Relaxed structures from a DFT study of interstitial Ni in BeO (P63mc)

They can include metastable forms and reference structures, such as a clean host or a free molecule. Learned potentials proposed many of the starting structures, and made any amorphous part.

A periodic cell (Be52NiO52, charge -1, net moment 1 μB), relaxed in DD-RSH-CAM:
105
Lattice="6.7271 6.991 0 -2.6908 9.3213 0 4.0363 2.3303 8.741" pbc="T T T"
Be 2.647 6.238 0.038
Be 1.366 8.554 0.005
Be 4.046 13.217 0.024
O 4.733 6.617 1.326
O 1.339 3.899 1.632
O 4.041 3.89 1.61
O -0.054 6.216 1.644
O 2.439 6.318 1.587
O 1.367 8.597 1.641
O 6.727 8.569 1.602
O -1.064 8.681 1.562
O 3.947 8.729 1.64
O 5.416 10.846 1.639
O 2.662 10.897 1.646
O 0.03 10.955 1.645
Ni 3.824 15.69 1.595
O 4.102 12.977 1.684
Be 2.657 7.771 2.143
Be 2.704 3.176 2.163
Be 4.531 5.363 2.246
Be 1.318 5.471 2.16
Be 0.056 7.778 2.166
Be 5.188 7.905 2.159
Be -1.251 10.146 2.182
Be 1.346 10.117 2.171
Be 6.747 10.095 2.159
Be 4.013 10.178 2.19
Be 2.65 12.395 2.159
Be 5.439 12.354 2.197
Be 3.784 14.134 2.679
O 2.705 3.119 3.825
O 1.342 5.436 3.831
O 0.047 7.758 3.833
O 2.699 7.779 3.826
O 5.364 7.787 3.807
O 8.092 7.756 3.828
O 1.353 10.108 3.834
O 4.041 10.117 3.848
O 6.747 10.082 3.814
O 4.022 5.442 3.866
O 2.715 12.423 3.862
O 5.423 12.374 3.873
O 4.185 14.595 4.091
Be 1.354 3.895 4.345
Be 2.697 6.219 4.329
Be 5.423 6.174 4.276
Be 6.729 8.534 4.333
Be 4.047 3.905 4.365
Be 1.368 8.546 4.359
Be 4.029 8.545 4.362
Be 5.411 10.843 4.376
Be 0.012 10.887 4.362
Be 2.692 10.869 4.38
Be 6.752 13.197 4.374
Be 5.452 15.504 4.396
Be 4.109 13.085 4.533
O 4.059 3.895 6
O 2.693 6.228 6.008
O 5.402 6.219 6.005
O 4.036 8.547 6.003
O 6.723 8.549 5.977
O 1.355 8.554 6.016
O 9.424 8.56 6.006
O 2.696 10.872 6.026
O 5.398 10.865 6.02
O 8.071 10.893 5.985
O 6.732 13.214 6.027
O 5.419 15.54 6.03
O 4.058 13.148 6.106
Be 2.696 3.149 6.498
Be 4.053 5.46 6.519
Be 2.695 7.774 6.547
Be 5.385 7.763 6.531
Be 8.055 7.766 6.51
Be 4.054 10.088 6.544
Be 6.742 10.096 6.541
Be 8.084 12.446 6.541
Be 4.049 14.763 6.54
Be 1.347 10.102 6.563
Be 2.689 12.422 6.57
Be 5.412 12.41 6.594
Be 6.745 14.771 6.566
O 8.003 7.755 8.105
O 9.409 10.19 8.096
O 6.727 5.449 8.188
O 4.044 5.461 8.174
O 2.692 7.778 8.193
O 5.357 7.769 8.167
O 4.071 10.095 8.172
O 6.738 10.125 8.176
O 5.396 12.439 8.219
O 2.696 12.454 8.186
O 8.071 12.468 8.187
O 6.733 14.779 8.207
O 8.074 17.098 8.203
Be 9.208 8.663 8.604
Be 4.033 3.914 8.692
Be 5.383 6.237 8.719
Be 4.036 8.544 8.734
Be 2.771 10.902 8.702
Be 8.054 10.921 8.73
Be 4.044 13.235 8.735
Be 6.73 13.23 8.74
Be 9.428 13.217 8.724
Be 5.372 15.565 8.716

A periodic cell (Be52NiO52, charge -1, net moment 1 μB), relaxed in r2SCAN with forces of up to 0.11 eV/Å left:
105
Lattice="6.7271 6.991 0 -2.6908 9.3213 0 4.0363 2.3303 8.741" pbc="T T T"
Be 1.341 8.528 0.004
Be 4.051 8.531 0.003
Be 5.385 10.871 0.003
Be 2.711 10.789 0.108
O 1.336 3.895 1.648
O 4.04 3.896 1.644
O 0.003 6.21 1.627
O 2.692 6.215 1.637
O 5.38 6.221 1.623
O 1.351 8.535 1.647
O 4.051 8.54 1.649
O -1.339 8.559 1.628
O 6.723 8.56 1.628
O 0.012 10.887 1.634
O 4.054 13.207 1.642
O 2.705 10.835 1.703
O 5.378 10.877 1.653
Be -1.341 10.129 2.144
Be 4.031 14.759 2.146
Be 2.694 3.125 2.165
Be 1.346 5.444 2.178
Be 4.041 5.442 2.174
Be 0.001 7.76 2.163
Be 2.705 7.76 2.171
Be 5.395 7.765 2.18
Be 1.34 10.092 2.186
Be 4.054 10.084 2.213
Be 6.727 10.111 2.182
Be 2.695 12.429 2.164
Be 5.388 12.435 2.182
O 2.695 3.135 3.804
O 1.356 5.445 3.816
O 4.037 5.445 3.816
O 0.003 7.744 3.773
O 2.73 7.757 3.795
O 5.403 7.774 3.825
O 8.069 7.841 3.75
O 1.354 10.127 3.802
O 4.045 10.099 3.848
O 6.724 10.129 3.826
O 2.681 12.434 3.803
O 5.378 12.436 3.822
O 4.002 14.75 3.759
Be 1.413 8.566 4.324
Be 0.002 10.905 4.336
Be 4.02 13.217 4.331
Be 5.293 15.602 4.269
Be 1.352 3.899 4.36
Be 4.037 3.9 4.353
Be 2.698 6.218 4.36
Be 5.382 6.215 4.395
Be 4.061 8.542 4.378
Be 6.729 8.578 4.368
Be 2.694 10.894 4.363
Be 5.381 10.897 4.379
Be 6.735 13.212 4.372
O 4.908 15.854 5.798
O 1.717 8.691 5.925
O 3.972 13.192 5.949
Ni 6.677 15.771 5.945
O 4.027 3.911 6.007
O 2.686 6.215 6.012
O 5.297 6.221 6.02
O 4.11 8.552 6.016
O 6.681 8.688 6.017
O 9.429 8.654 5.977
O 2.723 10.946 6.013
O 5.351 10.9 6.022
O 8.095 10.873 6.012
O 6.776 12.999 6.002
Be 2.702 3.145 6.541
Be 4.034 5.454 6.546
Be 2.776 7.763 6.549
Be 5.408 7.763 6.535
Be 4.044 10.104 6.54
Be 2.679 12.468 6.531
Be 7.976 7.9 6.556
Be 1.432 10.16 6.569
Be 6.705 10.174 6.555
Be 8.116 12.39 6.555
Be 5.32 12.456 6.552
Be 4.173 14.706 6.582
Be 6.393 14.215 6.911
O 4.026 5.441 8.208
O 2.712 7.755 8.202
O 5.392 7.774 8.201
O 8.064 7.783 8.202
O 4.035 10.093 8.2
O 6.732 10.11 8.214
O 9.427 10.1 8.197
O 2.694 12.443 8.195
O 5.379 12.395 8.249
O 8.088 12.404 8.224
O 8.089 17.095 8.209
O 6.693 5.451 8.251
O 6.773 14.656 8.389
Be 4.038 3.895 8.727
Be 5.37 6.224 8.734
Be 4.045 8.54 8.725
Be 6.724 8.548 8.738
Be 9.421 8.544 8.717
Be 2.701 10.888 8.731
Be 4.041 13.218 8.738
Be 5.386 15.519 8.72
Be 8.096 15.517 8.73
